Relaxed structures: VNi2Zn

Films of VNi2Zn with (110) faces were cut to different thicknesses. Each has the bulk's composition, and bare surfaces. The in-plane lattice was held at the bulk's, and all atoms relaxed.

VNi2Zn (P4/mmm), relaxed in r2SCAN+rVV10 (our DFT code):
{"group": "P4/mmm", "cell": {"a": 2.556, "c": 7.016}, "sites": [["Ni", "2h", 0.5, 0.5, 0.2518], ["V", "1a", 0, 0, 0], ["Zn", "1b", 0, 0, 0.5]]}

VNi2Zn (P4/mmm), relaxed in LDA (CP2K):
{"group": "P4/mmm", "cell": {"a": 2.527, "c": 6.96}, "sites": [["Ni", "2h", 0.5, 0.5, 0.2504], ["V", "1a", 0, 0, 0], ["Zn", "1b", 0, 0, 0.5]]}

The (110) surface of VNi2Zn (P4/mmm), 3.6 Å film, relaxed in r2SCAN (our DFT code):
8
Lattice="7.0408 0 0 0 3.627 0 0 0 14.8075" pbc="T T F"
Zn 3.52 1.813 6.375
Ni 1.771 0 6.607
Ni 5.27 0 6.607
V 0 1.813 6.583
V 0 0 8.225
Ni 1.771 1.813 8.201
Ni 5.27 1.813 8.201
Zn 3.52 0 8.432

The (110) surface of VNi2Zn (P4/mmm), 3.6 Å film, relaxed in PBEsol (our DFT code):
8
Lattice="7.0231 0 0 0 3.6127 0 0 0 14.8075" pbc="T T F"
Zn 3.512 1.806 6.38
Ni 1.759 0 6.608
Ni 5.264 0 6.608
V 0 1.806 6.585
V 0 0 8.223
Ni 1.759 1.806 8.199
Ni 5.264 1.806 8.199
Zn 3.512 0 8.428

The (110) surface of VNi2Zn (P4/mmm), 3.6 Å film, relaxed in r2SCAN+rVV10 (our DFT code):
8
Lattice="7.0173 0 0 0 3.6148 0 0 0 14.8075" pbc="T T F"
Zn 3.509 1.807 6.373
Ni 1.769 0 6.606
Ni 5.249 0 6.606
V 0 1.807 6.579
V 0 0 8.228
Ni 1.769 1.807 8.202
Ni 5.249 1.807 8.202
Zn 3.509 0 8.435

The (110) surface of VNi2Zn (P4/mmm), 3.6 Å film, relaxed in LDA (CP2K):
8
Lattice="6.9586 0 0 0 3.5737 0 0 0 14.8075" pbc="T T F"
Zn 3.479 1.787 6.385
Ni 1.754 0 6.624
Ni 5.204 0 6.624
V 0 1.787 6.591
V 0 0 8.217
Ni 1.754 1.787 8.184
Ni 5.204 1.787 8.184
Zn 3.479 0 8.423

The (110) surface of VNi2Zn (P4/mmm), 5.4 Å film, relaxed in r2SCAN (our DFT code):
12
Lattice="7.0408 0 0 0 3.627 0 0 0 16.6149" pbc="T T F"
Zn 3.52 1.813 6.333
Ni 1.758 0 6.589
Ni 5.283 0 6.589
V 0 1.813 6.623
V 0 0 8.307
Zn 3.52 0 8.307
Ni 1.788 1.813 8.307
Ni 5.252 1.813 8.307
Ni 1.758 0 10.026
Ni 5.283 0 10.026
V 0 1.813 9.992
Zn 3.52 1.813 10.281

The (110) surface of VNi2Zn (P4/mmm), 5.4 Å film, relaxed in PBEsol (our DFT code):
12
Lattice="7.0231 0 0 0 3.6127 0 0 0 16.6149" pbc="T T F"
Zn 3.512 1.806 6.333
Ni 1.751 0 6.594
Ni 5.272 0 6.594
V 0 1.806 6.628
V 0 0 8.307
Zn 3.512 0 8.307
Ni 1.773 1.806 8.307
Ni 5.25 1.806 8.307
Ni 1.751 0 10.021
Ni 5.272 0 10.021
V 0 1.806 9.987
Zn 3.512 1.806 10.282

The (110) surface of VNi2Zn (P4/mmm), 5.4 Å film, relaxed in r2SCAN+rVV10 (our DFT code):
12
Lattice="7.0173 0 0 0 3.6148 0 0 0 16.6149" pbc="T T F"
Zn 3.509 1.807 6.336
Ni 1.753 0 6.589
Ni 5.264 0 6.589
V 0 1.807 6.617
V 0 0 8.307
Zn 3.509 0 8.307
Ni 1.784 1.807 8.307
Ni 5.233 1.807 8.307
Ni 1.753 0 10.026
Ni 5.264 0 10.026
V 0 1.807 9.998
Zn 3.509 1.807 10.279

The (110) surface of VNi2Zn (P4/mmm), 5.4 Å film, relaxed in LDA (CP2K):
12
Lattice="6.9586 0 0 0 3.5737 0 0 0 16.6149" pbc="T T F"
Zn 3.479 1.787 6.35
Ni 1.743 0 6.62
Ni 5.216 0 6.62
V 0 1.787 6.642
V 0 0 8.307
Zn 3.479 0 8.307
Ni 1.76 1.787 8.307
Ni 5.199 1.787 8.307
Ni 1.743 0 9.995
Ni 5.216 0 9.995
V 0 1.787 9.973
Zn 3.479 1.787 10.265

The (110) surface of VNi2Zn (P4/mmm), 7.2 Å film, relaxed in r2SCAN (our DFT code):
16
Lattice="7.0408 0 0 0 3.627 0 0 0 18.4224" pbc="T T F"
Zn 3.52 1.813 6.315
Ni 1.747 0 6.578
Ni 5.294 0 6.578
V 0 1.813 6.675
V 0 0 8.349
Zn 3.52 0 8.264
Ni 1.802 1.813 8.295
Ni 5.239 1.813 8.295
Ni 1.802 0 10.127
Ni 5.239 0 10.127
V 0 1.813 10.074
Zn 3.52 1.813 10.158
V 0 0 11.747
Ni 1.747 1.813 11.845
Ni 5.294 1.813 11.845
Zn 3.52 0 12.107

The (110) surface of VNi2Zn (P4/mmm), 7.2 Å film, relaxed in PBEsol (our DFT code):
16
Lattice="7.0231 0 0 0 3.6127 0 0 0 18.4224" pbc="T T F"
Zn 3.512 1.806 6.322
Ni 1.733 0 6.587
Ni 5.29 0 6.587
V 0 1.806 6.675
Zn 3.512 0 8.267
Ni 1.787 1.806 8.298
Ni 5.236 1.806 8.298
V 0 0 8.355
Ni 1.787 0 10.125
Ni 5.236 0 10.125
V 0 1.806 10.068
Zn 3.512 1.806 10.155
V 0 0 11.748
Ni 1.733 1.806 11.835
Ni 5.29 1.806 11.835
Zn 3.512 0 12.1

The (110) surface of VNi2Zn (P4/mmm), 7.2 Å film, relaxed in r2SCAN+rVV10 (our DFT code):
16
Lattice="7.0173 0 0 0 3.6148 0 0 0 18.4224" pbc="T T F"
Zn 3.509 1.807 6.319
Ni 1.745 0 6.581
Ni 5.273 0 6.581
V 0 1.807 6.671
V 0 0 8.349
Zn 3.509 0 8.268
Ni 1.798 1.807 8.298
Ni 5.22 1.807 8.298
Ni 1.798 0 10.124
Ni 5.22 0 10.124
V 0 1.807 10.073
Zn 3.509 1.807 10.154
V 0 0 11.751
Ni 1.745 1.807 11.842
Ni 5.273 1.807 11.842
Zn 3.509 0 12.103

The (110) surface of VNi2Zn (P4/mmm), 7.2 Å film, relaxed in LDA (CP2K):
16
Lattice="6.9586 0 0 0 3.5737 0 0 0 18.4224" pbc="T T F"
Zn 3.479 1.787 6.348
Ni 1.729 0 6.624
Ni 5.23 0 6.624
V 0 1.787 6.694
Zn 3.479 0 8.28
Ni 1.771 1.787 8.309
Ni 5.188 1.787 8.309
V 0 0 8.362
Ni 1.771 0 10.113
Ni 5.188 0 10.113
V 0 1.787 10.061
Zn 3.479 1.787 10.142
V 0 0 11.729
Ni 1.729 1.787 11.799
Ni 5.23 1.787 11.799
Zn 3.479 0 12.074

The (110) surface of VNi2Zn (P4/mmm), 9.0 Å film, relaxed in r2SCAN (our DFT code):
20
Lattice="7.0408 0 0 0 3.627 0 0 0 20.2299" pbc="T T F"
Zn 3.52 1.813 6.318
Ni 1.736 0 6.582
Ni 5.304 0 6.582
V 0 1.813 6.647
V 0 0 8.336
Zn 3.52 0 8.254
Ni 1.779 1.813 8.296
Ni 5.262 1.813 8.296
Ni 1.796 0 10.115
Ni 5.245 0 10.115
V 0 1.813 10.115
Zn 3.52 1.813 10.115
V 0 0 11.894
Ni 1.779 1.813 11.933
Ni 5.262 1.813 11.933
Zn 3.52 0 11.976
Ni 1.736 0 13.648
Ni 5.304 0 13.648
V 0 1.813 13.583
Zn 3.52 1.813 13.912

The (110) surface of VNi2Zn (P4/mmm), 9.0 Å film, relaxed in PBEsol (our DFT code):
20
Lattice="7.0231 0 0 0 3.6127 0 0 0 20.2299" pbc="T T F"
Zn 3.512 1.806 6.329
Ni 1.731 0 6.594
Ni 5.293 0 6.594
V 0 1.806 6.658
V 0 0 8.341
Zn 3.512 0 8.262
Ni 1.766 1.806 8.303
Ni 5.257 1.806 8.303
Ni 1.786 0 10.115
Ni 5.237 0 10.115
V 0 1.806 10.115
Zn 3.512 1.806 10.115
V 0 0 11.889
Ni 1.766 1.806 11.927
Ni 5.257 1.806 11.927
Zn 3.512 0 11.967
Ni 1.731 0 13.636
Ni 5.293 0 13.636
V 0 1.806 13.572
Zn 3.512 1.806 13.901

The (110) surface of VNi2Zn (P4/mmm), 9.0 Å film, relaxed in r2SCAN+rVV10 (our DFT code):
20
Lattice="7.0173 0 0 0 3.6148 0 0 0 20.2299" pbc="T T F"
Zn 3.509 1.807 6.325
Ni 1.734 0 6.587
Ni 5.283 0 6.587
V 0 1.807 6.646
V 0 0 8.339
Zn 3.509 0 8.261
Ni 1.775 1.807 8.301
Ni 5.242 1.807 8.301
Ni 1.791 0 10.115
Ni 5.226 0 10.115
V 0 1.807 10.115
Zn 3.509 1.807 10.115
V 0 0 11.891
Ni 1.775 1.807 11.929
Ni 5.242 1.807 11.929
Zn 3.509 0 11.969
Ni 1.734 0 13.643
Ni 5.283 0 13.643
V 0 1.807 13.584
Zn 3.509 1.807 13.905

The (110) surface of VNi2Zn (P4/mmm), 9.0 Å film, relaxed in LDA (CP2K):
20
Lattice="6.9586 0 0 0 3.5737 0 0 0 20.2299" pbc="T T F"
Zn 3.479 1.787 6.365
Ni 1.725 0 6.639
Ni 5.234 0 6.639
V 0 1.787 6.687
Zn 3.479 0 8.284
Ni 1.75 1.787 8.325
Ni 5.209 1.787 8.325
V 0 0 8.357
Ni 1.769 0 10.115
Ni 5.189 0 10.115
V 0 1.787 10.115
Zn 3.479 1.787 10.115
V 0 0 11.873
Zn 3.479 0 11.945
Ni 1.75 1.787 11.905
Ni 5.209 1.787 11.905
V 0 1.787 13.542
Ni 1.725 0 13.591
Ni 5.234 0 13.591
Zn 3.479 1.787 13.865
